Relaxed structures: TiTa4NbC6

A uniaxial stress strained TiTa4NbC6 along [0001]. Positive strain is tensile. The atoms and the rest of the lattice relaxed, so that the only stress is the imposed one.

TiTa4NbC6 (P3m1), +0.8% uniaxial strain along [0001], relaxed in PBEsol (VASP):
{"group": "P3m1", "cell": {"a": 3.123, "c": 15.42}, "sites": [["C", "1a", 0, 0, 0.2465], ["C", "1a", 0, 0, 0.7508], ["C", "1b", "1/3", "2/3", 0.4153], ["C", "1b", "1/3", "2/3", 0.9189], ["C", "1c", "2/3", "1/3", 0.0859], ["C", "1c", "2/3", "1/3", 0.5826], ["Nb", "1c", "2/3", "1/3", 0.3299], ["Ta", "1a", 0, 0, 0.0034], ["Ta", "1a", 0, 0, 0.4983], ["Ta", "1b", "1/3", "2/3", 0.6667], ["Ta", "1c", "2/3", "1/3", 0.8349], ["Ti", "1b", "1/3", "2/3", 0.167]]}

TiTa4NbC6 (P3m1), +1.6% uniaxial strain along [0001], relaxed in PBEsol (VASP):
{"group": "P3m1", "cell": {"a": 3.117, "c": 15.543}, "sites": [["C", "1a", 0, 0, 0.2465], ["C", "1a", 0, 0, 0.7508], ["C", "1b", "1/3", "2/3", 0.4153], ["C", "1b", "1/3", "2/3", 0.9188], ["C", "1c", "2/3", "1/3", 0.0858], ["C", "1c", "2/3", "1/3", 0.5826], ["Nb", "1c", "2/3", "1/3", 0.33], ["Ta", "1a", 0, 0, 0.0033], ["Ta", "1a", 0, 0, 0.4984], ["Ta", "1b", "1/3", "2/3", 0.6667], ["Ta", "1c", "2/3", "1/3", 0.8349], ["Ti", "1b", "1/3", "2/3", 0.167]]}

TiTa4NbC6 (P3m1), +2.4% uniaxial strain along [0001], relaxed in PBEsol (VASP):
{"group": "P3m1", "cell": {"a": 3.11, "c": 15.665}, "sites": [["C", "1a", 0, 0, 0.2466], ["C", "1a", 0, 0, 0.7508], ["C", "1b", "1/3", "2/3", 0.4154], ["C", "1b", "1/3", "2/3", 0.9187], ["C", "1c", "2/3", "1/3", 0.0857], ["C", "1c", "2/3", "1/3", 0.5826], ["Nb", "1c", "2/3", "1/3", 0.3301], ["Ta", "1a", 0, 0, 0.0032], ["Ta", "1a", 0, 0, 0.4984], ["Ta", "1b", "1/3", "2/3", 0.6667], ["Ta", "1c", "2/3", "1/3", 0.8349], ["Ti", "1b", "1/3", "2/3", 0.167]]}

TiTa4NbC6 (P3m1), +2.4% uniaxial strain along [0001], other dimensions held, relaxed in PBEsol (VASP):
{"group": "P3m1", "cell": {"a": 3.129, "c": 15.665}, "sites": [["C", "1a", 0, 0, 0.2468], ["C", "1a", 0, 0, 0.7507], ["C", "1b", "1/3", "2/3", 0.4156], ["C", "1b", "1/3", "2/3", 0.9186], ["C", "1c", "2/3", "1/3", 0.0854], ["C", "1c", "2/3", "1/3", 0.5827], ["Nb", "1c", "2/3", "1/3", 0.3302], ["Ta", "1a", 0, 0, 0.003], ["Ta", "1a", 0, 0, 0.4985], ["Ta", "1b", "1/3", "2/3", 0.6667], ["Ta", "1c", "2/3", "1/3", 0.8348], ["Ti", "1b", "1/3", "2/3", 0.167]]}
